Fe2BiAsO6 (Cmc21)

The starting structure is that of Cd2BiAsO6 (Cmc21), with Cd replaced by Fe.

VASP relaxed the atoms and the lattice in PBE+U, with PBE PAW potentials (O, Fe_pv, As, Bi), a 520 eV cutoff, Gaussian smearing of 0.05 eV, U = 5.3 eV on Fe d and 3×3×4 k-points along the computed cell's own vectors. r2SCAN was run once at that geometry, with no U, from the same starting spins. The spins are collinear and spin–orbit coupling is left out, so no moment has an orbital part. An atom's moment is the part within a sphere round it, so the atoms' moments needn't add up to the cell's. In a test, such moments on V to Ni lay typically 0.2 to 0.4 μB from measured ordered moments. In a test, a search of spin orders like the one below ended with antiparallel spins for three in four known antiferromagnets, and with parallel ones for seven in eight ferromagnets.

Computing times, on virtual CPUs of a shared Intel Xeon server
Method | k-points | Work | Runs | Total CPU time
PBE+U (VASP) | 3×3×4 | 1 cell of 20 atoms, relaxed | 20 | 25 h
r2SCAN (VASP) | 3×3×4 | 1 cell of 20 atoms, fixed geometry | 1 | 3 h
A total includes any relaxation, mostly from another method's geometry, and further runs for band edges, spin states, other properties or references, whose cells and meshes can differ.

A machine-learned potential finds that the relaxed structure, once disturbed, distorts and gains about 6 meV per atom or more. The PBE+U formation energy is against the pure elements, each relaxed by the same method but with no U on Fe. It includes the fitted corrections of Wang et al. (2021) that the Materials Project uses: −0.687 eV for each O and −2.256 eV for each Fe. In a test on known compounds, such values lay typically 0.05 eV per atom from measured enthalpies, and over 0.18 in one case of ten. It doesn't show whether the crystal is stable against other compounds.

The crystal is orthorhombic (Cmc21). Its 20-atom cell in JSON:
{"lattice_angstrom": [[4.1286, -6.1954, 0.0], [4.1286, 6.1954, 0.0], [0.0, 0.0, 5.4479]], "species": ["O", "O", "O", "O", "O", "O", "O", "O", "O", "O", "O", "O", "Fe", "Fe", "Fe", "Fe", "As", "As", "Bi", "Bi"], "fractional": [[0.1639, 0.1684, 0.36], [0.601, 0.0578, 0.7255], [0.1684, 0.1639, 0.86], [0.8316, 0.8361, 0.36], [0.8361, 0.8316, 0.86], [0.406, 0.594, 0.3692], [0.6519, 0.3481, 0.3575], [0.399, 0.9422, 0.2255], [0.0578, 0.601, 0.2255], [0.594, 0.406, 0.8692], [0.3481, 0.6519, 0.8575], [0.9422, 0.399, 0.7255], [0.2081, 0.3967, 0.6186], [0.6033, 0.7919, 0.6186], [0.7919, 0.6033, 0.1186], [0.3967, 0.2081, 0.1186], [0.6999, 0.3001, 0.6534], [0.3001, 0.6999, 0.1534], [0.0945, 0.9055, 0.6003], [0.9055, 0.0945, 0.1003]]}

Spin moments in μB, in the same order of atoms:
PBE+U: 0.00 −0.02 0.00 0.00 0.00 0.00 0.00 −0.02 0.02 0.00 0.00 0.02 3.74 −3.74 3.74 −3.74 0.00 0.00 0.00 0.00
r2SCAN: −0.01 −0.03 0.01 0.01 −0.01 0.00 0.00 −0.03 0.03 0.00 0.00 0.03 3.62 −3.62 3.62 −3.62 0.00 0.00 0.00 0.00

Property | Method and value
Net spin moment of the 20-atom cell | PBE+U gives 0.00 μB, r2SCAN gives 0.00 μB
Formation energy | PBE+U gives −1.669 eV/atom
Volume | PBE+U gives 13.93 Å³ per atom

In PBE+U the state given has antiparallel spins that cancel, and a gap at the computed k-points. Its spins started with sizes of 5 μB on Fe. The crystal was first relaxed from a start with parallel spins, and two other patterns of signs were then tried at that geometry. The lower lay 10 meV per atom of Fe below the first state, so it was relaxed in its turn and is the one given. The first had parallel spins, with a net moment of 16.00 μB for this cell. An order that wasn't tried may lie lower. The relaxation kept the symmetry of the atoms and their starting spins. Any distortions of under 0.02 Å were then averaged out.